Relaxed structures: HfZrSSe3

Superlattices of HfZrSSe3 and TiZrSSe3 were built with (100) interfaces. Each has n planes of Hf and then n of Ti, and n was varied. Indices refer to the conventional cell of the ordered crystal (Pm). Each stands free: its atoms and lattice relaxed, so the two kinds of layer share one in-plane lattice. The two pure crystals are given unstrained, in the same structure.

HfZrSSe3 (Pm), relaxed in r2SCAN+D3(BJ) (VASP):
{"group": "Pm", "cell": {"a": 6.125, "b": 3.736, "c": 6.465, "beta": 90.23}, "sites": [["Hf", "1b", 0.0032, 0.5, 0.4968], ["S", "1b", 0.2332, 0.5, 0.1721], ["Se", "1a", 0.2596, 0, 0.6636], ["Se", "1a", 0.7456, 0, 0.3349], ["Se", "1b", 0.7489, 0.5, 0.8304], ["Zr", "1a", 0.0094, 0, 0.0022]]}

HfZrSSe3 (Pm), relaxed in rev-vdW-DF2 (VASP):
{"group": "Pm", "cell": {"a": 6.096, "b": 3.722, "c": 6.44, "beta": 90.22}, "sites": [["Hf", "1b", 0.0032, 0.5, 0.4967], ["S", "1b", 0.238, 0.5, 0.1717], ["Se", "1a", 0.2654, 0, 0.664], ["Se", "1a", 0.7398, 0, 0.3344], ["Se", "1b", 0.7434, 0.5, 0.8311], ["Zr", "1a", 0.0101, 0, 0.0021]]}

HfZrSSe3 (Pm), relaxed in LDA (GPAW):
{"group": "Pm", "cell": {"a": 5.921, "b": 3.654, "c": 6.323, "beta": 90.21}, "sites": [["Hf", "1b", 0.0036, 0.5, 0.497], ["S", "1b", 0.2433, 0.5, 0.1708], ["Se", "1a", 0.271, 0, 0.6645], ["Se", "1a", 0.7345, 0, 0.3344], ["Se", "1b", 0.7379, 0.5, 0.8311], ["Zr", "1a", 0.0097, 0, 0.0023]]}

HfTiZr2S2Se6 (Pm), 1 + 1 superlattice, relaxed in rev-vdW-DF2 (VASP):
{"group": "Pm", "cell": {"a": 6.356, "b": 3.679, "c": 12.094, "beta": 90.24}, "sites": [["Hf", "1b", 0.5046, 0.5, 0.4988], ["S", "1b", 0.8175, 0.5, 0.8811], ["S", "1b", 0.83, 0.5, 0.3788], ["Se", "1a", 0.337, 0, 0.3651], ["Se", "1a", 0.3453, 0, 0.8712], ["Se", "1a", 0.6558, 0, 0.126], ["Se", "1a", 0.6666, 0, 0.6331], ["Se", "1b", 0.1704, 0.5, 0.632], ["Se", "1b", 0.1773, 0.5, 0.1265], ["Ti", "1b", 0.5013, 0.5, 0.9985], ["Zr", "1a", 0.9949, 0, 0.993], ["Zr", "1a", 0.9994, 0, 0.4958]]}

HfTiZr2S2Se6 (Pm), 1 + 1 superlattice, relaxed in LDA (GPAW):
{"group": "Pm", "cell": {"a": 6.22, "b": 3.605, "c": 11.694, "beta": 90.24}, "sites": [["Hf", "1b", 0.5043, 0.5, 0.4986], ["S", "1b", 0.8178, 0.5, 0.8777], ["S", "1b", 0.8311, 0.5, 0.3751], ["Se", "1a", 0.3364, 0, 0.3611], ["Se", "1a", 0.3451, 0, 0.8675], ["Se", "1a", 0.6546, 0, 0.1291], ["Se", "1a", 0.6661, 0, 0.6371], ["Se", "1b", 0.1705, 0.5, 0.6359], ["Se", "1b", 0.1781, 0.5, 0.1302], ["Ti", "1b", 0.502, 0.5, 0.9978], ["Zr", "1a", 0.995, 0, 0.9937], ["Zr", "1a", 0.9989, 0, 0.4962]]}

TiZrSSe3 (Pm), relaxed in r2SCAN+D3(BJ) (VASP):
{"group": "Pm", "cell": {"a": 6.025, "b": 3.642, "c": 6.304, "beta": 90.28}, "sites": [["S", "1b", 0.238, 0.5, 0.1815], ["Se", "1a", 0.2562, 0, 0.6535], ["Se", "1a", 0.7471, 0, 0.3428], ["Se", "1b", 0.7452, 0.5, 0.8211], ["Ti", "1b", 0.0014, 0.5, 0.4977], ["Zr", "1a", 0.0121, 0, 0.0034]]}

TiZrSSe3 (Pm), relaxed in rev-vdW-DF2 (VASP):
{"group": "Pm", "cell": {"a": 5.994, "b": 3.62, "c": 6.269, "beta": 90.22}, "sites": [["S", "1b", 0.2435, 0.5, 0.1812], ["Se", "1a", 0.2623, 0, 0.6537], ["Se", "1a", 0.7411, 0, 0.3431], ["Se", "1b", 0.7387, 0.5, 0.8212], ["Ti", "1b", 0.0026, 0.5, 0.4971], ["Zr", "1a", 0.0118, 0, 0.0037]]}
